Crystal record: SrWO3 (R-3)

SrWO3 was built from CdSnO3 (R-3) by replacing Cd by Sr, then replacing Sn by W.

r2SCAN: meta-GGA DFT (our DFT code), gave the structure
CHGNet 0.3.0: machine-learned potential, relaxed for itself
HSE06: hybrid DFT (our DFT code), relaxed for itself

Computing times, on virtual CPUs of a shared AMD EPYC server
Method | k-points | One run
r2SCAN (our DFT code) | 7×7×7 | 58 s on 1 CPU
rSCAN (VASP) | 7×7×7 | not given
HLE17 (VASP) | 7×7×7 | not given
HSE06 (our DFT code) | 7×7×7 | 2.5 min on 6 CPUs
CHGNet 0.3.0 | n/a | under 1 s on 1 CPU
One run is the wall time to compute the 10-atom cell from scratch, at fixed geometry with those k-points, plus any analysis of its bands, orbitals and charges, which differs between methods.

A machine-learned potential finds that this structure, once disturbed, distorts and gains at least 8 meV per atom. The density of states is a broadened average over interpolated bands, and can be 20% or more from the value at the Fermi level itself.

The crystal is trigonal (R-3). Its primitive cell in extended XYZ format, in Å:
10
Lattice="2.8211 1.6288 5.126 -2.8211 1.6288 5.126 0 -3.2576 5.126" pbc="T T T"
O -0.61 1.696 6.182
O 0.61 -1.696 9.196
O 1.774 -0.32 6.182
O -1.774 0.32 9.196
O -1.164 -1.376 6.182
O 1.164 1.376 9.196
Sr 0 0 13.339
Sr 0 0 2.039
W 0 0 10.133
W 0 0 5.245

Property | Method and value
Formation energy (eV/atom) | r2SCAN gives −2.236, HSE06 gives −2.008
Volume per atom (Å³) | r2SCAN gives 14.13, CHGNet 0.3.0 gives 15.05, HSE06 gives 14.04
Density of states at E_F (states/eV per atom) | r2SCAN gives 0.84
Highest phonon at Γ (cm⁻¹) | r2SCAN gives 596, CHGNet 0.3.0 gives 522, HSE06 gives 607

It has no band gap in r2SCAN, and the states at the Fermi level are mainly W d.

At 0 K, r2SCAN finds it unstable, with imaginary vibration at the zone centre (down to 171i cm⁻¹).